Relaxed structures: CdTiO2S

In CdTiO2S, every S atom was replaced by Se or Te. Each began in the structure of CdTiO2S, and the atoms and the lattice relaxed within its symmetry.

CdTiO2S (P4/mmm), unstable to distortion according to a learned potential, relaxed in PBEsol (GPAW):
{"group": "P4/mmm", "cell": {"a": 3.767, "c": 5.091}, "sites": [["Cd", "1a", 0, 0, 0], ["O", "2e", 0, 0.5, 0.5], ["S", "1c", 0.5, 0.5, 0], ["Ti", "1d", 0.5, 0.5, 0.5]]}

CdTiO2Se (P4/mmm), held on the lattice of CdTiO2S, relaxed in PBEsol (GPAW):
{"group": "P4/mmm", "cell": {"a": 3.767, "c": 5.091}, "sites": [["Cd", "1a", 0, 0, 0], ["O", "2e", 0, 0.5, 0.5], ["Se", "1c", 0.5, 0.5, 0], ["Ti", "1d", 0.5, 0.5, 0.5]]}
